Crystal record: AgInSe2 (Imma)

This crystal was derived from AgBiSe2 (P-3m1) by replacing Bi by In, then rearranging the Ag and In atoms into a pattern of space group Imma.

The geometry is from r2SCAN (VASP, 450 eV cutoff) under symmetry constraints. Values from PBEsol (VASP) follow a separate relaxation.

Computing times, on virtual CPUs of a shared Intel Xeon server
Method | k-points | One run
r2SCAN (VASP) | 5×5×5 | not given
r2SCAN (GPAW) | 5×5×5 | 19 min on 8 CPUs
PBEsol (VASP) | 5×5×5 | not given
MS1 (VASP) | 5×5×5 | not given
HSE06 (VASP) | 3×3×3 | not given
One run is the wall time to compute the 16-atom cell from scratch, at fixed geometry with those k-points, plus any analysis of its bands, orbitals and charges, which differs between methods.

The density of states is a broadened average over interpolated bands, and can be 20% or more from the value at the Fermi level itself.

Property | Method and value
Formation energy (eV/atom) | r2SCAN gives −0.437, PBEsol gives −0.319
Volume per atom (Å³) | r2SCAN gives 22.47, PBEsol gives 21.69
Density of states within 0.4 eV of E_F (states/eV per atom) | r2SCAN gives 0.25, PBEsol gives 0.29

It has no band gap in r2SCAN, and the states at the Fermi level are mainly Se p and Ag d.

A sample of this composition has been made, with a cell that fits I-42d (quoted by Ozaki and Adachi, 2006).

At 0 K, the machine-learned potential PET-MAD-S 1.6 finds it unstable, with imaginary vibration at the zone centre (down to 47i cm⁻¹). In r2SCAN another ordering, of space group R-3m, lies 28 meV/atom lower.

The crystal is orthorhombic (Imma). Its primitive cell in fractional coordinates:
a, b, c = 7.985, 7.939, 7.985 Å; α, β, γ = 119.81°, 119.75°, 60.19°
Se 0.2521 0.2484 0.749
Se 0.2521 0.7484 0.749
Se 0.7534 0.2503 0.754
Se 0.7355 0.7503 0.7361
Se 0.7484 0.7521 0.2527
Se 0.7484 0.2521 0.2527
Se 0.2472 0.7503 0.2477
Se 0.2651 0.2503 0.2657
Ag 0.0003 0.0003 0.0009
Ag 0.0003 0.5003 0.0009
Ag 0.5003 0.0003 0.0009
Ag 0.0003 0.5003 0.5009
In 0.5003 0.5003 0.0009
In 0.0003 0.0003 0.5009
In 0.5003 0.5003 0.5009
In 0.5003 0.0003 0.5009